Tetragonal RuIrCuAl from first principles

This crystal was built from RuNiCuAl (P4mm; itself made from RuAl by substitution) by replacing Ni by Ir.

Method
PBEsol: plane-wave DFT (VASP), gave the structure
SevenNet-l3i5: machine-learned potential, relaxed for itself

Computing times, on virtual CPUs of a shared server
Method | k-points | One run
PBEsol (VASP) | 12×12×7 | 57 s on 1 CPU
r2SCAN (VASP) | 12×12×7 | 5.5 min on 1 CPU
SevenNet-l3i5 | n/a | under 1 s on 1 CPU
One run is the wall time to compute the 4-atom cell from scratch, at fixed geometry with those k-points, plus any analysis of its bands, orbitals and charges, which differs between methods.

The density of states is a broadened average over interpolated bands, and can be 20% or more from the value at the Fermi level itself. The Fermi velocity is from interpolated bands, which at times puts it 10 to 20% too low.

Structure
The crystal is tetragonal (P4mm). Its primitive cell in fractional coordinates:
a, b, c = 2.96, 2.96, 5.919 Å; α, β, γ = 90°, 90°, 90°
Al 0 0 0.9994
Ir 0.5 0.5 0.7512
Cu 0 0 0.4962
Ru 0.5 0.5 0.2533

Properties
Property | Method and value
Formation energy (eV/atom) | PBEsol gives −0.185, SevenNet-l3i5 gives −0.305
Volume per atom (Å³) | PBEsol gives 12.97, SevenNet-l3i5 gives 13.59
Bulk modulus (GPa) | SevenNet-l3i5 gives 232
Density of states at E_F (states/eV per atom) | PBEsol gives 1.20
Mean Fermi velocity (10⁵ m/s) | PBEsol gives 3.2

It has no band gap in PBEsol, and the states at the Fermi level are mainly Ru d and Ir d.

Stability
At 0 K, SevenNet-l3i5 finds no imaginary vibration in a supercell of 16 atoms.